Relaxed structures: WMoRu6

Films of WMoRu6 were cut with (0001), (10-10) or (10-11) faces. Each has the bulk's composition, and bare surfaces. Indices refer to the conventional cell of the ordered crystal (P-3m1). On the hexagonal axes of the simpler crystal in which Mo and W aren't told apart, (0001) is of the type {0001}, (10-10) is of the type {10-10} and (10-11) is of the type {20-21}. The in-plane lattice was held at the bulk's, and all atoms relaxed.

The (0001) surface of WMoRu6 (P-3m1), 8.6 Å film, relaxed in r2SCAN:
16
Lattice="5.4633 0 0 -2.7316 4.7313 0 0 0 19.4743" pbc="T T F"
Ru 0 1.58 6.541
Ru -1.363 3.941 6.541
Ru 1.363 3.941 6.541
W 2.732 1.577 6.647
Ru 1.379 0.796 8.635
Ru 4.084 0.796 8.635
Ru 2.732 3.139 8.635
Mo 0 3.154 8.566
Ru 0 1.593 10.839
Ru -1.352 3.935 10.839
Ru 1.352 3.935 10.839
Mo 2.732 1.577 10.908
W 0 3.154 12.827
Ru 1.369 0.79 12.934
Ru 4.095 0.79 12.934
Ru 2.732 3.151 12.934

The (0001) surface of WMoRu6 (P-3m1), 8.6 Å film, relaxed in PBEsol:
16
Lattice="5.4379 0 0 -2.719 4.7094 0 0 0 19.4743" pbc="T T F"
Ru 0 1.574 6.555
W 2.719 1.57 6.647
Ru -1.356 3.922 6.555
Ru 1.356 3.922 6.555
Ru 1.37 0.791 8.642
Ru 4.068 0.791 8.642
Mo 0 3.14 8.579
Ru 2.719 3.127 8.642
Ru 0 1.582 10.832
Ru -1.349 3.918 10.832
Ru 1.349 3.918 10.832
Mo 2.719 1.57 10.895
W 0 3.14 12.827
Ru 1.363 0.787 12.92
Ru 4.075 0.787 12.92
Ru 2.719 3.135 12.92

The (10-10) surface of WMoRu6 (P-3m1), 9.4 Å film, relaxed in r2SCAN:
32
Lattice="5.4633 0 0 0 8.6697 0 0 0 20.849" pbc="T T F"
W 0 3.24 6.646
Ru 2.732 3.258 6.557
Mo 0 7.598 6.616
Ru 2.732 7.578 6.582
Ru 1.343 1.085 7.294
Ru 4.12 1.085 7.294
Ru 1.334 5.416 7.291
Ru 4.129 5.416 7.291
Ru 1.343 3.251 8.824
Ru 4.12 3.251 8.824
Ru 1.34 7.586 8.815
Ru 4.124 7.586 8.815
Mo 0 1.075 9.591
Ru 2.732 1.082 9.622
W 0 5.426 9.598
Ru 2.732 5.421 9.622
Ru 0 3.249 11.227
Ru 0 7.588 11.227
W 2.732 3.244 11.251
Mo 2.732 7.594 11.258
Ru 1.392 1.083 12.034
Ru 4.071 1.083 12.034
Ru 1.389 5.419 12.025
Ru 4.075 5.419 12.025
Ru 1.398 3.254 13.558
Ru 4.066 3.254 13.558
Ru 1.389 7.585 13.555
Ru 4.075 7.585 13.555
Mo 2.732 1.071 14.233
W 2.732 5.43 14.203
Ru 0 1.092 14.267
Ru 0 5.412 14.292

The (10-10) surface of WMoRu6 (P-3m1), 9.4 Å film, relaxed in PBEsol:
32
Lattice="5.4379 0 0 0 8.6364 0 0 0 20.849" pbc="T T F"
Ru 2.719 3.244 6.581
Mo 0 7.568 6.629
Ru 2.719 7.55 6.603
W 0 3.229 6.653
Ru 1.338 1.08 7.309
Ru 4.1 1.08 7.309
Ru 1.33 5.397 7.306
Ru 4.108 5.397 7.306
Ru 1.341 3.238 8.834
Ru 4.097 3.238 8.834
Ru 1.339 7.558 8.826
Ru 4.099 7.558 8.826
Mo 0 1.072 9.602
Ru 2.719 1.077 9.626
W 0 5.405 9.609
Ru 2.719 5.401 9.626
Ru 0 3.236 11.223
W 2.719 3.232 11.24
Ru 0 7.56 11.223
Mo 2.719 7.565 11.247
Ru 1.38 1.078 12.023
Ru 4.058 1.078 12.023
Ru 1.378 5.399 12.015
Ru 4.06 5.399 12.015
Ru 1.389 3.24 13.543
Ru 4.049 3.24 13.543
Ru 1.381 7.557 13.54
Ru 4.057 7.557 13.54
Ru 0 1.086 14.246
Mo 2.719 1.069 14.22
W 2.719 5.407 14.196
Ru 0 5.392 14.268

The (10-11) surface of WMoRu6 (P-3m1), 8.3 Å film, relaxed in r2SCAN:
32
Lattice="10.2475 -0.0016 0 -1.4555 5.2658 0 0 0 19.5522" pbc="T T F"
Ru 2.021 0.559 6.527
Ru 7.164 0.482 6.558
Ru 6.394 3.266 6.558
W 1.346 3.206 6.686
Ru 3.852 2.466 6.873
Ru 8.925 2.467 6.875
Ru 3.116 5.128 6.873
Mo 8.368 5.147 6.93
Ru 0.564 1.583 8.563
Ru 5.707 1.578 8.551
Ru -0.159 4.197 8.563
Mo 5 4.216 8.577
W 3.14 0.868 8.839
Ru 8.249 0.839 8.853
Ru 2.416 3.502 8.896
Ru 7.509 3.516 8.853
Ru 4.257 2.57 10.699
Ru 9.35 2.584 10.657
Ru 3.517 5.247 10.699
W 8.626 5.218 10.713
Ru 1.677 1.891 10.99
Mo 6.766 1.87 10.975
Ru 0.955 4.505 10.99
Ru 6.059 4.509 11.001
Mo 3.398 0.939 12.622
Ru 8.65 0.958 12.68
Ru 2.841 3.619 12.678
Ru 7.914 3.62 12.68
W 0.173 2.882 12.866
Ru 0.953 0.263 13.025
Ru 6.058 0.339 12.994
Ru 5.372 2.82 12.994

The (10-11) surface of WMoRu6 (P-3m1), 8.3 Å film, relaxed in PBEsol:
32
Lattice="10.2058 0 0 -1.4487 5.2414 0 0 0 19.5522" pbc="T T F"
Ru 2.019 0.558 6.547
Ru 7.137 0.496 6.578
Ru 6.379 3.24 6.578
W 1.339 3.191 6.683
Ru 3.839 2.459 6.889
Ru 8.899 2.46 6.887
Ru 3.108 5.103 6.889
Mo 8.316 5.119 6.936
Ru 0.558 1.575 8.567
Ru 5.686 1.572 8.559
Ru -0.161 4.177 8.567
Mo 4.971 4.195 8.577
Ru 8.214 0.84 8.86
W 3.122 0.863 8.851
Ru 2.403 3.485 8.903
Ru 7.479 3.498 8.86
Ru 9.316 2.575 10.65
Ru 4.24 2.562 10.692
Ru 3.505 5.221 10.692
W 8.597 5.197 10.701
Ru 1.674 1.883 10.985
Mo 6.749 1.865 10.976
Ru 0.955 4.485 10.985
Ru 6.033 4.489 10.993
Mo 3.403 0.941 12.616
Ru 8.612 0.957 12.664
Ru 2.821 3.601 12.665
Ru 7.881 3.601 12.664
W 0.175 2.869 12.869
Ru 0.943 0.261 13.005
Ru 6.031 0.323 12.974
Ru 5.341 2.82 12.974
